Relaxed structures: Ti3Mo

Films of Ti3Mo with (110) faces were cut to different thicknesses. Each has the bulk's composition, and bare surfaces. The in-plane lattice was held at the bulk's, and all atoms relaxed.

Ti3Mo (Imma), relaxed in PBEsol (GPAW):
{"group": "Imma", "cell": {"a": 6.396, "b": 6.401, "c": 6.207}, "sites": [["Mo", "4e", 0, 0.25, 0.2329], ["Ti", "4e", 0, 0.25, 0.7782], ["Ti", "8f", 0.2336, 0, 0.5]]}

The (110) surface of Ti3Mo (Imma), 4.5 Å film, relaxed in PBEsol (GPAW):
8
Lattice="5.4864 -0.0088 0 -1.968 5.1213 0 0 0 15.3968" pbc="T T F"
Ti 4.445 0.708 6.65
Ti 1.74 0.574 6.712
Mo 0.893 3.152 6.693
Ti 3.604 3.282 6.712
Ti 2.811 1.833 8.747
Ti 0.029 1.975 8.685
Ti 1.684 4.38 8.685
Mo -1.092 4.518 8.704

The (110) surface of Ti3Mo (Imma), 6.8 Å film, relaxed in PBEsol (GPAW):
12
Lattice="5.4864 -0.0088 0 -1.968 5.1213 0 0 0 17.654" pbc="T T F"
Ti 4.496 0.663 6.498
Ti 1.728 0.546 6.697
Ti 3.62 3.295 6.697
Mo 0.971 3.095 6.785
Ti -0.048 1.911 8.826
Ti 2.695 1.905 8.827
Mo -1.032 4.471 8.827
Ti 1.712 4.467 8.828
Mo 4.422 0.72 10.869
Ti 1.771 0.516 10.957
Ti 3.663 3.266 10.957
Ti 0.892 3.143 11.156

The (110) surface of Ti3Mo (Imma), 9.0 Å film, relaxed in PBEsol (GPAW):
16
Lattice="5.4864 -0.0088 0 -1.968 5.1213 0 0 0 19.9113" pbc="T T F"
Ti 4.498 0.672 6.594
Ti 1.713 0.477 6.655
Ti 3.685 3.342 6.655
Mo 0.96 3.106 6.822
Ti 2.693 1.914 8.631
Mo -1.033 4.478 8.84
Ti -0.056 1.922 8.869
Ti 1.703 4.478 8.869
Ti 1.835 0.621 11.042
Ti 3.594 3.177 11.042
Mo 4.571 0.621 11.071
Ti 0.845 3.185 11.28
Mo 2.578 1.993 13.089
Ti -0.147 1.757 13.257
Ti -0.959 4.427 13.318
Ti 1.825 4.622 13.257
